Relaxed structures: GaN

The crystal structure of GaN at 1.5 GPa was changed from P63/mmc to wurtzite, Fmm2 or zinc blende. The composition was held, and the atoms and the lattice relaxed at 1.5 GPa within each structure's symmetry.

GaN (P63mc), at 1.5 GPa, relaxed in rVV10 (Quantum ESPRESSO):
{"group": "P6_3mc", "cell": {"a": 3.223, "c": 5.261}, "sites": [["Ga", "2b", "1/3", "2/3", 0.5006], ["N", "2b", "1/3", "2/3", 0.1244]]}

GaN (Fmm2), at 1.5 GPa, relaxed in rVV10 (Quantum ESPRESSO):
{"group": "Fmm2", "cell": {"a": 3.303, "b": 6.013, "c": 5.495}, "sites": [["Ga", "4a", 0, 0, 0.0039], ["N", "4a", 0, 0, 0.6628]]}

GaN (F-43m), at 1.5 GPa, relaxed in rVV10 (Quantum ESPRESSO):
{"group": "F-43m", "cell": {"a": 4.558}, "sites": [["Ga", "4a", 0, 0, 0], ["N", "4d", 0.25, 0.25, 0.75]]}
